Relaxed structures: Ta2NbMo5

Films of Ta2NbMo5 with (100) faces were cut to different thicknesses. Each has the bulk's composition, and bare surfaces. Indices refer to the conventional cell of the ordered crystal (I4/mmm). On the tetragonal axes of the simpler crystal in which Nb and Mo aren't told apart, (100) is of the type {110}. The in-plane lattice was held at the bulk's, and all atoms relaxed.

The (100) surface of Ta2NbMo5 (I4/mmm), 4.5 Å film, relaxed in r2SCAN:
16
Lattice="12.8049 0 0 0 4.5255 0 0 0 15.2467" pbc="T T F"
Nb 6.402 2.263 6.407
Mo 4.773 0 6.511
Mo 8.032 0 6.511
Ta 3.169 2.263 6.571
Ta 9.636 2.263 6.571
Mo 1.535 0 6.651
Mo 11.27 0 6.651
Mo 0 2.263 6.795
Mo 6.402 0 8.452
Mo 4.867 2.263 8.596
Mo 7.938 2.263 8.596
Ta 3.233 0 8.675
Ta 9.572 0 8.675
Mo 1.63 2.263 8.736
Mo 11.175 2.263 8.736
Nb 0 0 8.839

The (100) surface of Ta2NbMo5 (I4/mmm), 4.5 Å film, relaxed in PBEsol:
16
Lattice="12.7171 0 0 0 4.495 0 0 0 15.2467" pbc="T T F"
Nb 6.359 2.248 6.432
Mo 4.738 0 6.527
Mo 7.979 0 6.527
Ta 3.145 2.248 6.568
Ta 9.572 2.248 6.568
Mo 1.526 0 6.659
Mo 11.191 0 6.659
Mo 0 2.248 6.787
Mo 6.359 0 8.46
Mo 4.832 2.248 8.588
Mo 7.885 2.248 8.588
Ta 3.214 0 8.679
Ta 9.503 0 8.679
Mo 1.62 2.248 8.72
Mo 11.097 2.248 8.72
Nb 0 0 8.815

The (100) surface of Ta2NbMo5 (I4/mmm), 6.7 Å film, relaxed in r2SCAN:
24
Lattice="12.8049 0 0 0 4.5255 0 0 0 17.4934" pbc="T T F"
Mo 1.561 0 6.53
Mo 4.818 0 6.543
Mo 7.987 0 6.543
Mo 11.244 0 6.53
Ta 3.203 2.263 6.533
Nb 6.402 2.263 6.511
Ta 9.602 2.263 6.533
Mo 0 2.263 6.616
Nb 0 0 8.747
Ta 3.197 0 8.747
Mo 6.402 0 8.747
Ta 9.608 0 8.747
Mo 1.593 2.263 8.747
Mo 4.819 2.263 8.747
Mo 7.986 2.263 8.747
Mo 11.212 2.263 8.747
Mo 0 2.263 10.878
Mo 1.561 0 10.963
Mo 4.818 0 10.95
Mo 7.987 0 10.95
Mo 11.244 0 10.963
Ta 3.203 2.263 10.961
Nb 6.402 2.263 10.982
Ta 9.602 2.263 10.961

The (100) surface of Ta2NbMo5 (I4/mmm), 6.7 Å film, relaxed in PBEsol:
24
Lattice="12.7171 0 0 0 4.495 0 0 0 17.4934" pbc="T T F"
Ta 3.177 2.248 6.539
Nb 6.359 2.248 6.533
Ta 9.54 2.248 6.539
Mo 1.549 0 6.553
Mo 4.785 0 6.567
Mo 7.933 0 6.567
Mo 11.169 0 6.553
Mo 0 2.248 6.629
Nb 0 0 8.747
Ta 3.175 0 8.747
Mo 6.359 0 8.747
Ta 9.542 0 8.747
Mo 1.585 2.248 8.747
Mo 4.783 2.248 8.747
Mo 7.934 2.248 8.747
Mo 11.132 2.248 8.747
Mo 1.549 0 10.941
Mo 4.785 0 10.927
Mo 7.933 0 10.927
Mo 11.169 0 10.941
Mo 0 2.248 10.864
Ta 3.177 2.248 10.954
Nb 6.359 2.248 10.96
Ta 9.54 2.248 10.954

The (100) surface of Ta2NbMo5 (I4/mmm), 9.0 Å film, relaxed in r2SCAN:
32
Lattice="12.8049 0 0 0 4.5255 0 0 0 19.74" pbc="T T F"
Mo 1.558 0 6.549
Mo 4.807 0 6.526
Mo 7.998 0 6.526
Mo 11.246 0 6.549
Nb 6.402 2.263 6.477
Ta 3.189 2.263 6.555
Ta 9.616 2.263 6.555
Mo 0 2.263 6.661
Ta 3.195 0 8.73
Mo 6.402 0 8.669
Ta 9.61 0 8.73
Mo 4.821 2.263 8.71
Mo 7.984 2.263 8.71
Nb 0 0 8.784
Mo 1.583 2.263 8.755
Mo 11.222 2.263 8.755
Mo 1.581 0 11.03
Mo 4.819 0 10.985
Mo 7.985 0 10.985
Mo 11.224 0 11.03
Ta 3.207 2.263 11.01
Nb 6.402 2.263 10.956
Ta 9.598 2.263 11.01
Mo 0 2.263 11.071
Mo 6.402 0 13.079
Ta 3.214 0 13.185
Ta 9.591 0 13.185
Mo 1.595 2.263 13.214
Mo 4.844 2.263 13.191
Mo 7.961 2.263 13.191
Mo 11.209 2.263 13.214
Nb 0 0 13.263

The (100) surface of Ta2NbMo5 (I4/mmm), 9.0 Å film, relaxed in PBEsol:
32
Lattice="12.7171 0 0 0 4.495 0 0 0 19.74" pbc="T T F"
Nb 6.359 2.248 6.512
Mo 1.546 0 6.577
Mo 4.775 0 6.56
Mo 7.942 0 6.56
Mo 11.171 0 6.577
Ta 3.164 2.248 6.568
Ta 9.553 2.248 6.568
Mo 0 2.248 6.676
Ta 3.174 0 8.74
Mo 6.359 0 8.686
Ta 9.543 0 8.74
Mo 4.786 2.248 8.722
Mo 7.931 2.248 8.722
Nb 0 0 8.788
Mo 1.574 2.248 8.762
Mo 11.143 2.248 8.762
Mo 1.572 0 11.018
Mo 4.785 0 10.978
Mo 7.932 0 10.978
Mo 11.145 0 11.018
Ta 3.184 2.248 11
Nb 6.359 2.248 10.952
Ta 9.533 2.248 11
Mo 0 2.248 11.054
Mo 6.359 0 13.064
Nb 0 0 13.228
Ta 3.194 0 13.172
Ta 9.523 0 13.172
Mo 1.584 2.248 13.18
Mo 4.812 2.248 13.163
Mo 7.905 2.248 13.163
Mo 11.133 2.248 13.18

The (100) surface of Ta2NbMo5 (I4/mmm), 11.2 Å film, relaxed in r2SCAN:
40
Lattice="12.8049 0 0 0 4.5255 0 0 0 21.9867" pbc="T T F"
Mo 1.565 0 6.528
Mo 4.813 0 6.523
Mo 7.992 0 6.523
Mo 11.24 0 6.528
Ta 3.199 2.263 6.537
Nb 6.402 2.263 6.485
Ta 9.606 2.263 6.537
Mo 0 2.263 6.616
Nb 0 0 8.747
Ta 3.198 0 8.733
Mo 6.402 0 8.71
Ta 9.607 0 8.733
Mo 1.585 2.263 8.727
Mo 4.826 2.263 8.714
Mo 7.979 2.263 8.714
Mo 11.219 2.263 8.727
Mo 1.582 0 10.993
Mo 4.829 0 10.993
Mo 7.976 0 10.993
Mo 11.222 0 10.993
Mo 0 2.263 10.993
Ta 3.215 2.263 10.993
Nb 6.402 2.263 10.993
Ta 9.59 2.263 10.993
Nb 0 0 13.24
Ta 3.198 0 13.254
Mo 6.402 0 13.277
Ta 9.607 0 13.254
Mo 1.585 2.263 13.26
Mo 4.826 2.263 13.273
Mo 7.979 2.263 13.273
Mo 11.219 2.263 13.26
Mo 0 2.263 15.37
Ta 3.199 2.263 15.449
Ta 9.606 2.263 15.449
Mo 1.565 0 15.459
Mo 4.813 0 15.464
Mo 7.992 0 15.464
Mo 11.24 0 15.459
Nb 6.402 2.263 15.501

The (100) surface of Ta2NbMo5 (I4/mmm), 11.2 Å film, relaxed in PBEsol:
40
Lattice="12.7171 0 0 0 4.495 0 0 0 21.9867" pbc="T T F"
Nb 6.359 2.248 6.524
Mo 1.551 0 6.563
Mo 4.78 0 6.563
Mo 7.937 0 6.563
Mo 11.166 0 6.563
Mo 0 2.248 6.645
Ta 3.174 2.248 6.558
Ta 9.543 2.248 6.558
Ta 3.177 0 8.747
Mo 6.359 0 8.726
Ta 9.54 0 8.747
Mo 1.577 2.248 8.742
Mo 4.79 2.248 8.731
Mo 7.927 2.248 8.731
Mo 11.14 2.248 8.742
Nb 0 0 8.761
Mo 1.572 0 10.993
Mo 4.795 0 10.993
Mo 7.922 0 10.993
Mo 11.146 0 10.993
Mo 0 2.248 10.993
Ta 3.19 2.248 10.993
Nb 6.359 2.248 10.993
Ta 9.527 2.248 10.993
Nb 0 0 13.226
Ta 3.177 0 13.24
Ta 9.54 0 13.24
Mo 1.577 2.248 13.245
Mo 11.14 2.248 13.245
Mo 6.359 0 13.261
Mo 4.79 2.248 13.256
Mo 7.927 2.248 13.256
Mo 0 2.248 15.341
Mo 1.551 0 15.423
Mo 4.78 0 15.424
Mo 7.937 0 15.424
Mo 11.166 0 15.423
Ta 3.174 2.248 15.429
Ta 9.543 2.248 15.429
Nb 6.359 2.248 15.463
